Relaxed structures: Na2CdPbO4

One point defect at a time was put into Na2CdPbO4: Na vacancy (site 1 of 2); Na vacancy (site 2 of 2). The perfect cell has 32 atoms. Its lattice was held, and the atoms relaxed.

Na2CdPbO4 (P2/m), relaxed in PBEsol:
{"group": "P2/m", "cell": {"a": 5.772, "b": 3.332, "c": 5.8, "beta": 109.23}, "sites": [["Cd", "1g", 0.5, 0, 0.5], ["Na", "1a", 0, 0, 0], ["Na", "1e", 0.5, 0.5, 0], ["O", "2m", 0.2306, 0, 0.7267], ["O", "2n", 0.239, 0.5, 0.2834], ["Pb", "1f", 0, 0.5, 0.5]]}

A neutral Na vacancy (site 1 of 2) in Na2CdPbO4 (P2/m), 32-atom cell, spin-polarized, relaxed in r2SCAN:
{"group": "C2/m", "cell": {"a": 11.546, "b": 13.34, "c": 6.692, "beta": 125.36}, "sites": [["Cd", "2c", 0, 0, 0.5], ["Cd", "2d", 0, 0.5, 0.5], ["Cd", "4h", 0, 0.2542, 0.5], ["Na", "2b", 0, 0.5, 0], ["Na", "4g", 0, 0.2477, 0], ["Na", "8j", 0.2381, 0.1224, 0.9936], ["O", "4i", 0.2429, 0.5, 0.7158], ["O", "4i", 0.2482, 0, 0.7248], ["O", "8j", 0.0202, 0.1304, 0.2956], ["O", "8j", 0.022, 0.3739, 0.2835], ["O", "8j", 0.2491, 0.2489, 0.2723], ["Pb", "8j", 0.2471, 0.1247, 0.4956]]}

A neutral Na vacancy (site 1 of 2) in Na2CdPbO4 (P2/m), 32-atom cell, spin-polarized, relaxed in PBEsol:
{"group": "C2/m", "cell": {"a": 11.544, "b": 13.328, "c": 6.701, "beta": 125.19}, "sites": [["Cd", "2c", 0, 0, 0.5], ["Cd", "2d", 0, 0.5, 0.5], ["Cd", "4h", 0, 0.254, 0.5], ["Na", "2b", 0, 0.5, 0], ["Na", "4g", 0, 0.2473, 0], ["Na", "8j", 0.2376, 0.1223, 0.9934], ["O", "4i", 0.242, 0.5, 0.7151], ["O", "4i", 0.2481, 0, 0.7253], ["O", "8j", 0.0203, 0.1302, 0.2969], ["O", "8j", 0.0217, 0.374, 0.2843], ["O", "8j", 0.2492, 0.2488, 0.272], ["Pb", "8j", 0.2474, 0.1248, 0.4963]]}

A neutral Na vacancy (site 2 of 2) in Na2CdPbO4 (P2/m), 32-atom cell, spin-polarized, relaxed in r2SCAN:
{"group": "C2/m", "cell": {"a": 11.546, "b": 13.34, "c": 6.692, "beta": 125.36}, "sites": [["Cd", "8j", 0.2463, 0.1244, 0.4935], ["Na", "2b", 0, 0.5, 0], ["Na", "4g", 0, 0.2435, 0], ["Na", "8j", 0.2457, 0.1232, 0], ["O", "4i", 0.2234, 0.5, 0.7079], ["O", "4i", 0.2308, 0, 0.7149], ["O", "8j", 0.0004, 0.3742, 0.273], ["O", "8j", 0.0011, 0.1284, 0.2839], ["O", "8j", 0.233, 0.2512, 0.7177], ["Pb", "2c", 0, 0, 0.5], ["Pb", "2d", 0, 0.5, 0.5], ["Pb", "4h", 0, 0.2516, 0.5]]}

A neutral Na vacancy (site 2 of 2) in Na2CdPbO4 (P2/m), 32-atom cell, spin-polarized, relaxed in PBEsol:
{"group": "C2/m", "cell": {"a": 11.544, "b": 13.328, "c": 6.701, "beta": 125.19}, "sites": [["Cd", "8j", 0.2469, 0.1245, 0.495], ["Na", "2b", 0, 0.5, 0], ["Na", "4g", 0, 0.2432, 0], ["Na", "8j", 0.2452, 0.123, 0.0004], ["O", "4i", 0.2238, 0.5, 0.7061], ["O", "4i", 0.2309, 0, 0.7146], ["O", "8j", 0.0005, 0.3743, 0.2726], ["O", "8j", 0.002, 0.1283, 0.2839], ["O", "8j", 0.233, 0.2513, 0.7168], ["Pb", "2c", 0, 0, 0.5], ["Pb", "2d", 0, 0.5, 0.5], ["Pb", "4h", 0, 0.2515, 0.5]]}
